Crystal record: SrCuNiP2 (I-4m2)

SrCuNiP2 was derived from CaCuNiP2 (I-4m2) by replacing Ca by Sr.

How was it computed?
We optimised the atoms and lattice with plane-wave r2SCAN in our DFT code, keeping the symmetry. For comparison we relaxed it with the hybrid HSE06 (our DFT code).

Computing times, on virtual CPUs of a shared AMD EPYC server
Method | k-points | One run
r2SCAN (our DFT code) | 9×9×9 | 53 s on 1 CPU
rMS-RPBEl (VASP) | 9×9×9 | not given
rSCAN (GPAW) | 9×9×9 | not given
HSE06 (our DFT code) | 7×7×7 | 85 s on 2 CPUs
HSE12s+SOC (our DFT code) | 7×7×7 | 3.4 min on 8 CPUs
PBEsol+DMFT (w2dynamics) | 12×12×12 | not given
One run is the wall time to compute the 5-atom cell from scratch, at fixed geometry with those k-points, plus any analysis of its bands, orbitals and charges, which differs between methods. DMFT's k-points and times are for primitive cells, which can have fewer atoms, and one run covers its bands and all the iterations of its loop.

The properties listed below are for a state with no moment on Ni. The formation energy's elemental references include orthorhombic P. The plasma energy is the unscreened one, from the bands' slopes on the Fermi surface, which was sampled on a fine grid of its own, and not on the k-mesh. It is not the plasmon's energy, which is shifted by transitions between bands. Among metals that have been measured, Drude fits to optical data mostly come within 10% of such values for simple and noble metals. They are up to about 40% lower for transition metals and their compounds, and lower still for strongly correlated ones. The mean over directions is a root mean square. The resistivity is only the part that phonons cause in a perfect, ordered crystal, by the Boltzmann equation with harmonic phonons and no thermal expansion. In tests, half of 74 compounds measured 1.1 to 2 times r2SCAN's value, or 1.2 to 2.1 times PBEsol's, in part from their defects. A quarter measured more, carbides often several times as much, and a few about a third less than was computed. The mean over directions is the inverse of the mean conductivity, and is near a polycrystal's value. HSE06 tends to make a metal's bands too wide and its moments too large, so a GGA is often nearer to measurement.

Where are the atoms?
data_SrCuNiP2
_symmetry_space_group_name_H-M 'I-4m2'
_symmetry_Int_Tables_number 119
_cell_length_a 4.043
_cell_length_b 4.043
_cell_length_c 9.685
_cell_angle_alpha 90
_cell_angle_beta 90
_cell_angle_gamma 90
loop_
_atom_site_label
_atom_site_fract_x
_atom_site_fract_y
_atom_site_fract_z
P1 0 0 0.3738
Sr1 0 0 0
Ni1 0.5 0 0.25
Cu1 0 0.5 0.25

What is known of its stability?
At 0 K, r2SCAN finds no imaginary vibration in a supercell of 320 atoms.

What does the calculation predict?
Formation energy (eV/atom): r2SCAN gives −0.735, HSE06 gives −0.711
Volume per atom (Å³): r2SCAN gives 15.83, HSE06 gives 15.74
Resistivity from phonons at 300 K (mean over directions), in μΩ cm: r2SCAN gives 22.5
Drude plasma energy (mean over directions), in eV: r2SCAN gives 4.11

It has no band gap in r2SCAN, and the states at the Fermi level are mainly P p and Ni d. It has none in HSE06 or HSE12s+SOC either. Local-orbital BLYP in the program SIESTA has no result, as it relaxes the crystal to another structure. Dynamical mean-field theory (PBEsol+DMFT in w2dynamics; U = 8.5 eV and J = 0.93 eV on Ni d; a static U of 2 eV on P p) describes the paramagnet at 600 K. Such results depend on U and J, and some true Mott insulators stay metals. The paramagnet is a Fermi liquid. It has a mass enhancement of 1.2 and no large unscreened d moment.